Relaxed structures: MnGaB

Films of MnGaB were cut with (100) or (110) faces. Each has the bulk's composition, and bare surfaces. Indices refer to the conventional cell of the ordered crystal (Cmmm). The in-plane lattice was held at the bulk's, and all atoms relaxed.

The (100) surface of MnGaB (Cmmm), 8.4 Å film, spin-polarized, relaxed in r2SCAN:
36
Lattice="16.4013 0 0 0 2.8055 0 0 0 20.0068" pbc="T T F"
Mn 5.137 0 6.284
Mn 11.265 0 6.284
B 3.633 1.403 6.354
B 12.768 1.403 6.354
Ga 1.226 1.403 6.59
Ga 15.175 1.403 6.59
Ga 6.918 1.403 7.612
Ga 9.484 1.403 7.612
Mn 2.94 0 7.77
Mn 13.461 0 7.77
B 4.583 1.403 7.812
B 11.819 1.403 7.812
Mn 5.26 0 9.256
Mn 11.141 0 9.256
B 3.626 1.403 9.266
B 12.776 1.403 9.266
Ga 1.249 1.403 9.358
Ga 15.152 1.403 9.358
Ga 6.952 1.403 10.649
Ga 9.45 1.403 10.649
B 4.575 1.403 10.741
B 11.826 1.403 10.741
Mn 2.94 0 10.751
Mn 13.461 0 10.751
Mn 5.26 0 12.237
Mn 11.141 0 12.237
B 3.618 1.403 12.194
B 12.783 1.403 12.194
Ga 1.283 1.403 12.395
Ga 15.118 1.403 12.395
Ga 6.975 1.403 13.417
Ga 9.427 1.403 13.417
Mn 3.064 0 13.723
Mn 13.337 0 13.723
B 4.568 1.403 13.653
B 11.834 1.403 13.653

The (100) surface of MnGaB (Cmmm), 8.4 Å film, spin-polarized, relaxed in PBEsol:
36
Lattice="16.4171 0 0 0 2.7876 0 0 0 20.0068" pbc="T T F"
Mn 5.111 0 6.468
Mn 11.306 0 6.468
B 3.626 1.394 6.451
B 12.791 1.394 6.451
Ga 1.212 1.394 6.819
Ga 15.205 1.394 6.819
Ga 6.955 1.394 7.591
Ga 9.463 1.394 7.591
Mn 2.944 0 7.856
Mn 13.473 0 7.856
B 4.595 1.394 7.891
B 11.822 1.394 7.891
Mn 5.233 0 9.296
Mn 11.184 0 9.296
B 3.612 1.394 9.296
B 12.805 1.394 9.296
Ga 1.234 1.394 9.54
Ga 15.183 1.394 9.54
Ga 6.974 1.394 10.467
Ga 9.443 1.394 10.467
Mn 2.975 0 10.711
Mn 13.442 0 10.711
B 4.597 1.394 10.71
B 11.82 1.394 10.71
B 3.613 1.394 12.116
B 12.804 1.394 12.116
Mn 5.264 0 12.151
Mn 11.153 0 12.151
Ga 1.254 1.394 12.416
Ga 15.163 1.394 12.416
Ga 6.996 1.394 13.188
Ga 9.421 1.394 13.188
Mn 3.097 0 13.539
Mn 13.32 0 13.539
B 4.582 1.394 13.556
B 11.835 1.394 13.556

The (110) surface of MnGaB (Cmmm), 11.1 Å film, spin-polarized, relaxed in r2SCAN:
24
Lattice="2.8055 0 0 0 8.3204 0 0 0 23.0552" pbc="T T F"
Mn 0 5.093 6.258
B 1.403 3.636 6.581
Ga 1.403 7.087 7.091
Ga 1.403 1.252 7.316
B 1.403 4.822 7.851
Mn 0 3.207 8.089
Mn 0 5.789 9.112
B 1.403 4.173 9.459
Ga 1.403 1.902 9.979
Ga 1.403 7.727 10.143
B 1.403 5.397 10.707
Mn 0 3.806 11.064
Mn 0 6.399 11.991
B 1.403 4.807 12.348
Ga 1.403 2.477 12.912
Ga 1.403 8.302 13.076
B 1.403 6.032 13.596
Mn 0 4.416 13.944
Mn 0 6.998 14.967
B 1.403 5.383 15.204
Ga 1.403 0.632 15.739
Ga 1.403 3.118 15.965
B 1.403 6.568 16.474
Mn 0 5.112 16.797

The (110) surface of MnGaB (Cmmm), 11.1 Å film, spin-polarized, relaxed in PBEsol:
24
Lattice="2.7876 0 0 0 8.3273 0 0 0 23.0552" pbc="T T F"
Mn 0 5.162 6.506
B 1.394 3.686 6.756
Ga 1.394 7.178 7.221
Ga 1.394 1.32 7.575
B 1.394 4.91 7.991
Mn 0 3.285 8.258
Mn 0 5.801 9.25
B 1.394 4.202 9.553
Ga 1.394 7.753 10.091
Ga 1.394 1.912 10.201
B 1.394 5.445 10.743
Mn 0 3.842 11.063
Mn 0 6.371 11.992
B 1.394 4.768 12.312
Ga 1.394 8.301 12.855
Ga 1.394 2.46 12.964
B 1.394 6.011 13.502
Mn 0 4.413 13.805
Mn 0 6.928 14.797
B 1.394 5.303 15.064
Ga 1.394 0.566 15.48
Ga 1.394 3.035 15.834
B 1.394 6.528 16.299
Mn 0 5.051 16.549
